Relaxed structures: SrPtGe3

In SrPtGe3, every Sr atom was replaced by Na, Cs or Eu. Each began in the structure of SrPtGe3, and the atoms and the lattice relaxed within its symmetry.

NaPtGe3 (I4mm), held on the lattice of SrPtGe3, relaxed in PBEsol (VASP):
{"group": "I4mm", "cell": {"a": 4.485, "c": 10.067}, "sites": [["Ge", "2a", 0, 0, 0.4012], ["Ge", "4b", 0, 0.5, 0.254], ["Na", "2a", 0, 0, 0.0085], ["Pt", "2a", 0, 0, 0.6424]]}
